Relaxed structures: Hf4CN

Films of Hf4CN with (010) faces were cut to different thicknesses. Each has the bulk's composition, and bare surfaces. Indices refer to the conventional cell of the ordered crystal (Cmmm). On the tetragonal axes of the simpler crystal in which C and N aren't told apart, (010) is of the type {110}. The in-plane lattice was held at the bulk's, and all atoms relaxed.

The (010) surface of Hf4CN (Cmmm), 3.8 Å film, relaxed in r2SCAN (VASP):
6
Lattice="7.5601 0 0 0 3.2934 0 0 0 16.087" pbc="T T F"
Hf 3.78 1.647 6.593
Hf 1.49 0 8.043
C 3.78 0 8.043
Hf 6.07 0 8.043
N 0 1.647 8.043
Hf 3.78 1.647 9.494

The (010) surface of Hf4CN (Cmmm), 7.5 Å film, relaxed in r2SCAN (VASP):
12
Lattice="7.5601 0 0 0 3.2934 0 0 0 19.8574" pbc="T T F"
Hf 3.78 1.647 6.625
Hf 1.505 0 8.012
Hf 6.055 0 8.012
N 0 1.647 7.985
C 3.78 0 8.053
Hf 3.78 1.647 9.6
Hf 0 1.647 10.258
C 0 0 11.804
Hf 2.275 0 11.845
Hf 5.286 0 11.845
N 3.78 1.647 11.873
Hf 0 1.647 13.233

The (010) surface of Hf4CN (Cmmm), 11.3 Å film, relaxed in r2SCAN (VASP):
18
Lattice="7.5601 0 0 0 3.2934 0 0 0 23.6278" pbc="T T F"
Hf 3.78 1.647 6.613
Hf 1.508 0 7.998
C 3.78 0 8.036
Hf 6.052 0 7.998
N 0 1.647 7.996
Hf 3.78 1.647 9.599
Hf 0 1.647 10.271
C 0 0 11.814
Hf 2.241 0 11.814
Hf 5.319 0 11.814
N 3.78 1.647 11.814
Hf 0 1.647 13.357
Hf 3.78 1.647 14.029
Hf 1.508 0 15.63
C 3.78 0 15.592
Hf 6.052 0 15.63
N 0 1.647 15.632
Hf 3.78 1.647 17.015

The (010) surface of Hf4CN (Cmmm), 15.1 Å film, relaxed in r2SCAN (VASP):
24
Lattice="7.5601 0 0 0 3.2934 0 0 0 27.3983" pbc="T T F"
Hf 3.78 1.647 6.609
Hf 1.508 0 7.988
C 3.78 0 8.035
Hf 6.052 0 7.988
N 0 1.647 7.982
Hf 3.78 1.647 9.593
Hf 0 1.647 10.264
C 0 0 11.795
Hf 2.243 0 11.801
Hf 5.317 0 11.801
N 3.78 1.647 11.819
Hf 0 1.647 13.358
Hf 3.78 1.647 14.041
Hf 1.537 0 15.597
C 3.78 0 15.603
Hf 6.024 0 15.597
N 0 1.647 15.579
Hf 3.78 1.647 17.134
Hf 0 1.647 17.806
C 0 0 19.363
Hf 2.272 0 19.41
Hf 5.288 0 19.41
N 3.78 1.647 19.416
Hf 0 1.647 20.789
